Relaxed structures: Ge5SiN8

Biaxial strain was applied to Ge5SiN8 in the (001) plane. Positive strain is tensile. The atoms and the rest of the lattice relaxed, so that the only stress is the imposed one.

Ge5SiN8 (I-4), -1% biaxial strain in the (001) plane, relaxed in r2SCAN:
{"group": "I-4", "cell": {"a": 6.698, "c": 6.781}, "sites": [["Ge", "2d", 0, 0.5, 0.75], ["Ge", "8g", 0.128, 0.2496, 0.1275], ["N", "8g", 0.0244, 0.7216, 0.9053], ["N", "8g", 0.0248, 0.787, 0.3526], ["Si", "2b", 0, 0, 0.5]]}

Ge5SiN8 (I-4), -1% biaxial strain in the (001) plane, relaxed in PBEsol:
{"group": "I-4", "cell": {"a": 6.705, "c": 6.792}, "sites": [["Ge", "2d", 0, 0.5, 0.75], ["Ge", "8g", 0.1281, 0.2497, 0.1276], ["N", "8g", 0.0229, 0.7231, 0.9039], ["N", "8g", 0.0236, 0.7858, 0.3538], ["Si", "2b", 0, 0, 0.5]]}

Ge5SiN8 (I-4), +1% biaxial strain in the (001) plane, relaxed in r2SCAN:
{"group": "I-4", "cell": {"a": 6.833, "c": 6.635}, "sites": [["Ge", "2d", 0, 0.5, 0.75], ["Ge", "8g", 0.1308, 0.2496, 0.1276], ["N", "8g", 0.0277, 0.7884, 0.3526], ["N", "8g", 0.0277, 0.72, 0.9058], ["Si", "2b", 0, 0, 0.5]]}

Ge5SiN8 (I-4), +1% biaxial strain in the (001) plane, relaxed in PBEsol:
{"group": "I-4", "cell": {"a": 6.841, "c": 6.64}, "sites": [["Ge", "2d", 0, 0.5, 0.75], ["Ge", "8g", 0.131, 0.2497, 0.1277], ["N", "8g", 0.0265, 0.7211, 0.9047], ["N", "8g", 0.0266, 0.7873, 0.3537], ["Si", "2b", 0, 0, 0.5]]}

Ge5SiN8 (I-4), +2% biaxial strain in the (001) plane, relaxed in r2SCAN:
{"group": "I-4", "cell": {"a": 6.901, "c": 6.566}, "sites": [["Ge", "2d", 0, 0.5, 0.75], ["Ge", "8g", 0.1318, 0.2496, 0.1276], ["N", "8g", 0.0288, 0.7888, 0.3528], ["N", "8g", 0.0291, 0.7194, 0.9058], ["Si", "2b", 0, 0, 0.5]]}

Ge5SiN8 (I-4), +2% biaxial strain in the (001) plane, relaxed in PBEsol:
{"group": "I-4", "cell": {"a": 6.909, "c": 6.567}, "sites": [["Ge", "2d", 0, 0.5, 0.75], ["Ge", "8g", 0.1322, 0.2497, 0.1277], ["N", "8g", 0.028, 0.788, 0.3538], ["N", "8g", 0.028, 0.7204, 0.9048], ["Si", "2b", 0, 0, 0.5]]}

Ge5SiN8 (I-4), +2% biaxial strain in the (001) plane, other dimensions held, relaxed in r2SCAN:
{"group": "I-4", "cell": {"a": 6.901, "c": 6.707}, "sites": [["Ge", "2d", 0, 0.5, 0.75], ["Ge", "8g", 0.1305, 0.2495, 0.1274], ["N", "8g", 0.0292, 0.7901, 0.351], ["N", "8g", 0.0294, 0.7182, 0.9075], ["Si", "2b", 0, 0, 0.5]]}

Ge5SiN8 (I-4), +2% biaxial strain in the (001) plane, other dimensions held, relaxed in PBEsol:
{"group": "I-4", "cell": {"a": 6.909, "c": 6.715}, "sites": [["Ge", "2d", 0, 0.5, 0.75], ["Ge", "8g", 0.1307, 0.2496, 0.1275], ["N", "8g", 0.0285, 0.7895, 0.3516], ["N", "8g", 0.0286, 0.7189, 0.9068], ["Si", "2b", 0, 0, 0.5]]}
